Monoclinic La6Sb2Bi3As from first principles

This crystal was built from La3PAs2 (Immm) by replacing P by Sb, then replacing 75% of the As by Bi in an ordered pattern.

The geometry is from r2SCAN (our DFT code, 500 eV cutoff) under symmetry constraints. Single-point runs followed with r2SCAN+SOC (our DFT code). Values from PBEsol (our DFT code) and the machine-learned potential PET-OMat-S follow a separate relaxation.

Computing times, on virtual CPUs of a shared AMD EPYC server
Method | k-points | One run
r2SCAN (our DFT code) | 5×4×5 | 2.1 min on 2 CPUs
PBEsol (our DFT code) | 5×4×5 | 2.3 min on 1 CPU
r2SCAN+SOC (our DFT code) | 5×4×5 | 6.1 min on 6 CPUs
v2-sregTM (VASP) | 5×4×5 | not given
HSE06 (our DFT code) | 5×4×5 | 2.2 min on 8 CPUs
PET-OMat-S | n/a | under 1 s on 1 CPU
One run is the wall time to compute the 12-atom cell from scratch, at fixed geometry with those k-points, plus any analysis of its bands, orbitals and charges, which differs between methods.

The density of states is a broadened average over interpolated bands, and can be 20% or more from the value at the Fermi level itself.

data_La6Sb2Bi3As
_symmetry_space_group_name_H-M 'C2'
_symmetry_Int_Tables_number 5
_cell_length_a 8.029
_cell_length_b 13.896
_cell_length_c 8.021
_cell_angle_alpha 90
_cell_angle_beta 109.48
_cell_angle_gamma 90
loop_
_atom_site_label
_atom_site_fract_x
_atom_site_fract_y
_atom_site_fract_z
Sb1 0 0.7533 0
Sb2 0 0.2495 0.5
Bi1 0 0.4137 0
Bi2 0 0.9178 0.5
Bi3 0 0.0825 0
As1 0 0.5832 0.5
La1 0.2582 0.2441 0.2569
La2 0.2396 0.586 0.2556
La3 0.2416 0.4199 0.7428

Property | Method and value
Formation energy (eV/atom) | r2SCAN gives −1.459, PBEsol gives −1.190, PET-OMat-S gives −1.183
Volume per atom (Å³) | r2SCAN gives 35.16, PBEsol gives 33.50, PET-OMat-S gives 35.06
Bulk modulus (GPa) | PET-OMat-S gives 49
Density of states within 0.4 eV of E_F (states/eV per atom) | r2SCAN gives 0.12, PBEsol gives 0.22, r2SCAN+SOC gives 0.17

It has no band gap in r2SCAN. It has none in HSE06 either.

At 0 K, r2SCAN finds no imaginary vibration at the zone centre. Its r2SCAN energy of mixing from La3SbAs2 and La3SbBi2 in the Immm structure is +10 meV/atom.